Cubic TiIr7 from first principles

The starting structure is a calculated one from the Alexandria database (agm002322048).

We optimised the atoms and lattice with plane-wave r2SCAN in our DFT code, keeping the symmetry. For comparison we relaxed it with the hybrid HSE06 (our DFT code) and PBEsol (our DFT code).

Computing times, on virtual CPUs of a shared AMD EPYC server
Method | k-points | One run
r2SCAN (our DFT code) | 9×9×9 | 33 s on 1 CPU
PBEsol (our DFT code) | 9×9×9 | 18 s on 1 CPU
r2SCAN+rVV10 (VASP) | 9×9×9 | not given
MS-B86bl (VASP) | 9×9×9 | not given
HSE06 (our DFT code) | 7×7×7 | 40 s on 6 CPUs
One run is the wall time to compute the 8-atom cell from scratch, at fixed geometry with those k-points, plus any analysis of its bands, orbitals and charges, which differs between methods.

The resistivity is only the part that phonons cause in a perfect, ordered crystal, by the Boltzmann equation with harmonic phonons and no thermal expansion. In tests, half of 74 compounds measured 1.1 to 2 times r2SCAN's value, or 1.2 to 2.1 times PBEsol's, in part from their defects. A quarter measured more, carbides often several times as much, and a few about a third less than was computed. Spin-orbit coupling is left out, and can matter with Ir: in tests with Ta, W, Re, Ir and Pt, leaving it out put the resistivity 4 to 36% low. HSE06 tends to make a metal's bands too wide and its moments too large, so a GGA is often nearer to measurement.

data_TiIr7
_symmetry_space_group_name_H-M 'Fm-3m'
_symmetry_Int_Tables_number 225
_cell_length_a 7.693
_cell_length_b 7.693
_cell_length_c 7.693
_cell_angle_alpha 90
_cell_angle_beta 90
_cell_angle_gamma 90
loop_
_atom_site_label
_atom_site_fract_x
_atom_site_fract_y
_atom_site_fract_z
Ti1 0 0 0
Ir1 0 0 0.5
Ir2 0 0.25 0.25

At 0 K, r2SCAN finds no imaginary vibration in a supercell of 64 atoms.

Formation energy (eV/atom): r2SCAN gives −0.406, HSE06 gives −0.424, PBEsol gives −0.378
Volume per atom (Å³): r2SCAN gives 14.23, HSE06 gives 14.04, PBEsol gives 14.05
Resistivity from phonons at 300 K (mean over directions), in μΩ cm: r2SCAN gives 9.17, PBEsol gives 7.89
Bulk modulus (GPa): HSE06 gives 366, PBEsol gives 358

It has no band gap in r2SCAN, and the states at the Fermi level are mainly Ir d. It has none in HSE06 either. The tight-binding model GFN1-xTB disagrees on the bulk modulus, giving 192 GPa.